K4BiSb3S4Se4 (Cm)

This crystal was modelled from KBiSSe (R3m) by rearranging the S and Se atoms into a pattern of space group Cm, then replacing 75% of the Bi by Sb in an ordered pattern.

PBEsol: plane-wave DFT (GPAW), gave the structure
G0W0@PBEsol: many-body GW (VASP), at the PBEsol geometry

Computing times, on virtual CPUs of a shared Intel Xeon server
Method | k-points | One run
PBEsol (GPAW) | 4×4×4 | 4.6 min on 6 CPUs
r2SCAN (VASP) | 4×4×4 | not given
TM (VASP) | 4×4×4 | not given
r2SCAN0 (VASP) | 2×2×2 | not given
HSE06 (VASP) | 2×2×2 | not given
G0W0@PBEsol (VASP) | 2×2×2 | not given
evGW0@PBEsol (VASP) | 2×2×2 | not given
One run is the wall time to compute the 16-atom cell from scratch, at fixed geometry with those k-points, plus any analysis of its bands, orbitals and charges, which differs between methods.

The G0W0@PBEsol k-mesh misses a band edge, which was reached by a step of 0.08 eV along the PBEsol bands. Spin-orbit coupling is left out of the properties listed below, though the crystal holds Bi and Sb. The formation energy's elemental references include the S8 molecule.

data_K4BiSb3S4Se4
_symmetry_space_group_name_H-M 'Cm'
_symmetry_Int_Tables_number 8
_cell_length_a 14.198
_cell_length_b 8.198
_cell_length_c 8.857
_cell_angle_alpha 90
_cell_angle_beta 122.34
_cell_angle_gamma 90
loop_
_atom_site_label
_atom_site_fract_x
_atom_site_fract_y
_atom_site_fract_z
S1 0.483 0.2458 0.7076
S2 0.24 0 0.7065
Se1 0.7401 0 0.7189
K1 0.2454 0.2495 0.9963
K2 0.0006 0 0.9923
K3 0.5002 0 0.9912
S3 0.7652 0 0.3014
Se2 0.2634 0 0.2882
Se3 0.0123 0.2552 0.2863
Bi1 0.9987 0 0.5023
Sb1 0.4992 0 0.5023
Sb2 0.2555 0.2495 0.5083

Method | Band gap (eV) | Formation energy (eV/atom) | Volume per atom (Å³) | Harmonic-mean electron mass (m_e)
PBEsol | 0.80 | −0.729 | 27.22 | 0.199
G0W0@PBEsol | 1.42 | n/a | n/a | n/a

In PBEsol the gap is indirect; the valence edge is mainly Se p, Sb s and S p. The self-consistent evGW0@PBEsol in the program VASP gives a band gap of 1.47 eV. r2SCAN0 typically makes a semiconductor's gap 0.7 eV too wide. The hybrid r2SCAN0 in the program VASP disagrees on the band gap, giving 2.22 eV. The machine-learned potential PET-MAD-S 1.6 disagrees on the volume per atom, giving 29.38 Å³.

At 0 K, the machine-learned potential PET-MAD-S 1.6 finds a vibration that is very soft or unstable.